Crystal record: PdNi2In (I-4m2)

This crystal was derived from PtNi2Ga (I-4m2) by replacing Ga by In, then replacing Pt by Pd.

How was it computed?
r2SCAN: meta-GGA DFT (VASP), gave the structure
HSE06: hybrid DFT (VASP), at the r2SCAN geometry
RPA@r2SCAN: random-phase approximation (VASP), at the r2SCAN geometry

Computing times, on virtual CPUs of a shared Intel Xeon server
Method | k-points | One run
r2SCAN (VASP) | 13×13×13 | not given
r2SCAN+rVV10 (VASP) | 13×13×13 | not given
rMS-RPBEl (VASP) | 13×13×13 | not given
HSE06 (VASP) | 10×10×10 | not given
RPA@r2SCAN (VASP) | n/a | not given
PBEsol+DMFT (w2dynamics) | 16×16×16 | 21 min on 8 CPUs
One run is the wall time to compute the 4-atom cell from scratch, at fixed geometry with those k-points, plus any analysis of its bands, orbitals and charges, which differs between methods. HSE06 (VASP) takes its exact exchange from every second k-point along each axis. The RPA's time for a cell covers about twenty starts of its program, on the primitive cell and several k-meshes, which count as one run. DMFT's k-points and times are for primitive cells, which can have fewer atoms, and one run covers its bands and all the iterations of its loop.

The properties listed below are for a state with no moment on Ni. The RPA's numerical error is about 5 meV per atom in a crystal with a clear gap and 15 in one without, or at times three times that, so it doesn't resolve smaller differences. Its formation energies count from magnetic elements whose own energies can be 0.1 to 0.2 eV per atom off. The Fermi velocity is from interpolated bands, which at times puts it 10 to 20% too low. HSE06 tends to make a metal's bands too wide and its moments too large, so a GGA is often nearer to measurement. The density of states is a broadened average over interpolated bands, and can be 20% or more from the value at the Fermi level itself.

Where are the atoms?
The crystal is tetragonal (I-4m2). Its primitive cell in extended XYZ format, in Å:
4
Lattice="-1.9397 1.9397 3.6865 1.9397 -1.9397 3.6865 1.9397 1.9397 -3.6865" pbc="T T T"
Ni 0 0 0
Ni 1.94 0 1.843
In 0 1.94 1.843
Pd 0 0 3.686

What does the calculation predict?
Property | Method and value
Formation energy (eV/atom) | r2SCAN gives −0.153, RPA@r2SCAN gives −0.235
Volume per atom (Å³) | r2SCAN gives 13.87
Density of states at E_F (states/eV per atom) | r2SCAN gives 1.22, HSE06 gives 0.47
Mean Fermi velocity (10⁵ m/s) | r2SCAN gives 2.2, HSE06 gives 5.3

It has no band gap in r2SCAN, and the states at the Fermi level are mainly Ni d. It has none in HSE06 either. r2SCAN in the program GPAW has no result, as it didn't converge within the allowed steps. Dynamical mean-field theory (PBEsol+DMFT in w2dynamics; U = 8.5 eV and J = 0.93 eV on Ni d; U = 5.1 eV and J = 0.7 eV on Pd d) describes the paramagnet at 600 K. Such results depend on U and J. The paramagnet is a Fermi liquid. It has a mass enhancement of 2.1 and no large unscreened d moment.

What is known of its stability?
At 0 K, the machine-learned potential SevenNet-l3i5 finds no imaginary vibration in a supercell of 32 atoms.